Relaxed structures: GaAl3As2P2

In GaAl3As2P2, every Ga atom was replaced by B or In. Each began in the structure of GaAl3As2P2, and the atoms and the lattice relaxed within its symmetry.

GaAl3As2P2 (Pm), relaxed in LAK (VASP):
{"group": "Pm", "cell": {"a": 5.612, "b": 3.975, "c": 7.955, "beta": 90.03}, "sites": [["Al", "1a", 0.4912, 0, 0.5061], ["Al", "1a", 0.509, 0, 0.9926], ["Al", "1b", 0.0078, 0.5, 0.2574], ["As", "1a", 0.7496, 0, 0.2535], ["As", "1b", 0.2513, 0.5, 0.998], ["Ga", "1b", 0.9928, 0.5, 0.7441], ["P", "1a", 0.7473, 0, 0.7454], ["P", "1b", 0.251, 0.5, 0.5029]]}

BAl3As2P2 (Pm), relaxed in PBEsol (VASP):
{"group": "Pm", "cell": {"a": 5.388, "b": 3.727, "c": 7.601, "beta": 90.1}, "sites": [["Al", "1a", 0.4932, 0, 0.4731], ["Al", "1a", 0.5131, 0, 0.0258], ["Al", "1b", 0.0072, 0.5, 0.7428], ["As", "1a", 0.7246, 0, 0.746], ["As", "1b", 0.2279, 0.5, 0.0316], ["B", "1b", 0.0019, 0.5, 0.2586], ["P", "1a", 0.8062, 0, 0.2553], ["P", "1b", 0.2259, 0.5, 0.4669]]}

BAl3As2P2 (Pm), relaxed in LAK (VASP):
{"group": "Pm", "cell": {"a": 5.422, "b": 3.779, "c": 7.657, "beta": 90.1}, "sites": [["Al", "1a", 0.4921, 0, 0.4756], ["Al", "1a", 0.5122, 0, 0.0236], ["Al", "1b", 0.005, 0.5, 0.7424], ["As", "1a", 0.728, 0, 0.746], ["As", "1b", 0.2304, 0.5, 0.0294], ["B", "1b", 0.0041, 0.5, 0.2587], ["P", "1a", 0.8003, 0, 0.2552], ["P", "1b", 0.2279, 0.5, 0.469]]}

InAl3As2P2 (Pm), relaxed in r2SCAN (VASP):
{"group": "Pm", "cell": {"a": 5.677, "b": 4.015, "c": 8.023, "beta": 90.11}, "sites": [["Al", "1a", 0.4923, 0, 0.4983], ["Al", "1a", 0.5076, 0, 0.0007], ["Al", "1b", 0.0086, 0.5, 0.2564], ["As", "1a", 0.7578, 0, 0.2536], ["As", "1b", 0.2609, 0.5, 0.0099], ["In", "1b", 0.992, 0.5, 0.7442], ["P", "1a", 0.7192, 0, 0.7466], ["P", "1b", 0.2616, 0.5, 0.4903]]}

InAl3As2P2 (Pm), relaxed in LAK (VASP):
{"group": "Pm", "cell": {"a": 5.737, "b": 4.049, "c": 8.094, "beta": 90.09}, "sites": [["Al", "1a", 0.4916, 0, 0.4981], ["Al", "1a", 0.5084, 0, 0.0003], ["Al", "1b", 0.0106, 0.5, 0.2571], ["As", "1a", 0.7589, 0, 0.2536], ["As", "1b", 0.2617, 0.5, 0.0103], ["In", "1b", 0.9899, 0.5, 0.7445], ["P", "1a", 0.7168, 0, 0.746], ["P", "1b", 0.262, 0.5, 0.4902]]}

InAl3As2P2 (Pm), held on the lattice of GaAl3As2P2, relaxed in r2SCAN (VASP):
{"group": "Pm", "cell": {"a": 5.561, "b": 3.94, "c": 7.884, "beta": 90.02}, "sites": [["Al", "1a", 0.4921, 0, 0.498], ["Al", "1a", 0.5081, 0, 0.0011], ["Al", "1b", 0.008, 0.5, 0.2564], ["As", "1a", 0.7576, 0, 0.2536], ["As", "1b", 0.2608, 0.5, 0.0102], ["In", "1b", 0.9927, 0.5, 0.7442], ["P", "1a", 0.7185, 0, 0.7464], ["P", "1b", 0.2621, 0.5, 0.49]]}

InAl3As2P2 (Pm), held on the lattice of GaAl3As2P2, relaxed in PBEsol (VASP):
{"group": "Pm", "cell": {"a": 5.557, "b": 3.939, "c": 7.885, "beta": 90.02}, "sites": [["Al", "1a", 0.4916, 0, 0.4983], ["Al", "1a", 0.5087, 0, 0.0006], ["Al", "1b", 0.0083, 0.5, 0.2568], ["As", "1a", 0.7572, 0, 0.2539], ["As", "1b", 0.2602, 0.5, 0.0094], ["In", "1b", 0.9924, 0.5, 0.744], ["P", "1a", 0.7198, 0, 0.7461], ["P", "1b", 0.2619, 0.5, 0.4909]]}

InAl3As2P2 (Pm), held on the lattice of GaAl3As2P2, relaxed in LAK (VASP):
{"group": "Pm", "cell": {"a": 5.611, "b": 3.975, "c": 7.956, "beta": 90.03}, "sites": [["Al", "1a", 0.4913, 0, 0.4979], ["Al", "1a", 0.5087, 0, 0.0004], ["Al", "1b", 0.0087, 0.5, 0.2572], ["As", "1a", 0.7578, 0, 0.2536], ["As", "1b", 0.2616, 0.5, 0.0111], ["In", "1b", 0.9929, 0.5, 0.7445], ["P", "1a", 0.7167, 0, 0.7458], ["P", "1b", 0.2623, 0.5, 0.4894]]}
